Ge4Se3S (Pc)

This crystal was modelled from GeSe (Pnma) by replacing 25% of the Se by S in an ordered pattern, then rearranging the S and Se atoms into a pattern of space group Pc.

The geometry is from rev-vdW-DF2 (VASP, 500 eV cutoff) under symmetry constraints. Single-point runs followed with the hybrid PBE0@PBE (GPAW) and r2SCAN (VASP). Values from LDA (GPAW) follow a separate relaxation.

Computing times, on virtual CPUs of a shared server
Method | k-points | One run
rev-vdW-DF2 (VASP) | 5×5×3 | not given
LDA (GPAW) | 5×5×3 | 4.3 min on 2 CPUs
r2SCAN (VASP) | 5×5×3 | not given
PBE0@PBE (GPAW) | 3×3×2 | 3.2 min on 4 CPUs
One run is the wall time to compute the 16-atom cell from scratch, at fixed geometry with those k-points, plus any analysis of its bands, orbitals and charges, which differs between methods.

The formation energy's elemental references include the S8 molecule. In rev-vdW-DF2, the valence edge lies off the points of symmetry and was only roughly located, which at times puts the hole mass 10% or more off.

Monoclinic, Pc (No. 7), with a = 5.830 Å, b = 10.866 Å, c = 5.827 Å, β = 97.7°
Ge 2a (0.819, 0.1300, 0.433), 2a (0.317, 0.1289, 0.933), 2a (0.194, 0.6293, 0.072), 2a (0.672, 0.3784, 0.061)
S 2a (0.619, 0.5984, 0.134)
Se 2a (0.124, 0.3963, 0.121), 2a (0.372, 0.1062, 0.380), 2a (0.871, 0.1043, 0.879)

Band gap (eV): rev-vdW-DF2 gives 0.78, PBE0@PBE gives 1.91, r2SCAN gives 0.98, LDA gives 0.38
Formation energy (eV/atom): rev-vdW-DF2 gives −0.282, LDA gives −0.264
Volume per atom (Å³): rev-vdW-DF2 gives 22.86, LDA gives 20.69
Harmonic-mean electron mass (m_e): rev-vdW-DF2 gives 0.238, r2SCAN gives 0.241, LDA gives 0.178
Harmonic-mean hole mass (m_e): rev-vdW-DF2 gives 0.45, r2SCAN gives 0.51, LDA gives 0.43

In rev-vdW-DF2 the gap is indirect; the valence edge is mainly Se p; the conduction edge is mainly Ge p.